Relaxed structures: CaIrO3

One point defect at a time was put into CaIrO3: O vacancy (5-fold site); B interstitial. The perfect cell has 30 atoms. Its lattice was held, and the atoms relaxed.

A neutral O vacancy (5-fold site) in CaIrO3 (Cmcm), 30-atom cell, spin-polarized, relaxed in PBEsol:
29
Lattice="4.7602 4.8381 0 -4.7602 4.8381 0 0 0 7.2474" pbc="T T T"
Ir 0.118 4.833 0.003
Ir 3.055 4.833 0.003
O 0.074 1.266 0.342
O -1.661 6.104 0.342
O 1.587 6.061 0.372
Ca -1.556 2.426 1.793
O -3.173 4.092 1.796
O 0.069 4.1 1.814
O 3.105 4.1 1.814
Ca -0.031 7.264 1.793
Ca 1.587 2.354 1.877
O -0.019 1.211 3.267
O -1.568 6.049 3.267
O 1.587 6.075 3.267
Ir -3.173 4.833 3.616
Ir 0.009 4.834 3.629
Ir 3.164 4.834 3.629
O -1.584 3.599 3.955
O -0.002 8.437 3.955
O 1.587 3.636 4.079
Ca -0.054 2.405 5.436
O -3.173 5.583 5.428
O 0.045 5.558 5.442
O 3.128 5.558 5.442
Ca -1.533 7.243 5.436
Ca 1.587 7.315 5.401
O -1.537 3.626 6.882
O -0.05 8.464 6.882
Ir -3.173 4.832 7.234

A neutral B interstitial in CaIrO3 (Cmcm), 30-atom cell, spin-polarized, relaxed in PBEsol:
{"group": "Amm2", "cell": {"a": 7.247, "b": 9.52, "c": 9.676}, "sites": [["B", "2b", 0.5, 0, 0.9781], ["Ca", "2a", 0, 0, 0.7315], ["Ca", "2b", 0.5, 0, 0.2741], ["Ca", "4d", 0, 0.1637, 0.2459], ["Ca", "4e", 0.5, 0.1814, 0.7317], ["Ir", "4c", 0.2478, 0, 0.4978], ["Ir", "8f", 0.2372, 0.1701, 0.9971], ["O", "2a", 0, 0, 0.418], ["O", "2b", 0.5, 0, 0.5801], ["O", "4c", 0.1934, 0, 0.123], ["O", "4c", 0.337, 0, 0.8838], ["O", "4d", 0, 0.1625, 0.9079], ["O", "4e", 0.5, 0.1278, 0.066], ["O", "8f", 0.2002, 0.1656, 0.626], ["O", "8f", 0.3008, 0.1663, 0.3719]]}
